Computed properties of In4Te3S3 (P1)

In4Te3S3 was built from In2S3 (Imm2) by replacing 50% of the S by Te in an ordered pattern.

How was it computed?
Structure relaxed by PBEsol in a DFT program. Also run on that structure: the hybrid r2SCANh. Relaxed separately: the machine-learned potential SevenNet-0+D3(BJ).

Computing times, on virtual CPUs of a shared Intel Xeon (Granite Rapids) server
Method | k-points | One run
PBEsol | 4×4×4 | 3.4 min on 1 CPU
r2SCANh | 2×2×2 | 4.8 min on 2 CPUs
SevenNet-0+D3(BJ) | n/a | under 1 s on 1 CPU
One run is the wall time to compute the 10-atom cell from scratch, at fixed geometry with those k-points, plus any analysis of its bands, orbitals and charges, which differs between methods.

Spin-orbit coupling is left out of the properties listed below, though the crystal holds Te. The formation energy's elemental references include the S8 molecule.

Where are the atoms?
The crystal is triclinic (P1). Its primitive cell in extended XYZ format, in Å:
10
Lattice="4.2402 0.0977 -5.8363 4.2393 -0.0995 5.8357 2.1209 -6.2446 3.0223" pbc="T T T"
Te 2.069 -1.79 1.766
Te 6.408 -1.814 1.727
Te 4.243 -4.429 -1.118
S 4.236 -4.281 4.416
S 4.304 -0.146 4.223
S 4.187 0 -1.596
In 4.221 -1.853 -0.048
In 4.255 -2.1 5.67
In 2.182 -4.371 2.889
In 6.296 -4.348 2.912

What is known of its stability?
At 0 K, PBEsol finds no imaginary vibration at the zone centre. Its PBEsol energy of mixing from In2S3 and In2Te3 in the Imm2 structure is +18 meV/atom.

What does the calculation predict?
Band gap (eV): PBEsol gives 0.88, r2SCANh gives 1.86
Formation energy (eV/atom): PBEsol gives −0.377, SevenNet-0+D3(BJ) gives −0.424
Volume per atom (Å³): PBEsol gives 30.65, SevenNet-0+D3(BJ) gives 29.55
Bulk modulus (GPa): PBEsol gives 22, SevenNet-0+D3(BJ) gives 26
Harmonic-mean electron mass (m_e): PBEsol gives 0.130
Shear modulus (GPa): PBEsol gives 13, SevenNet-0+D3(BJ) gives 7

In PBEsol the gap is direct in this ordered cell; the valence edge is mainly S p and Te p.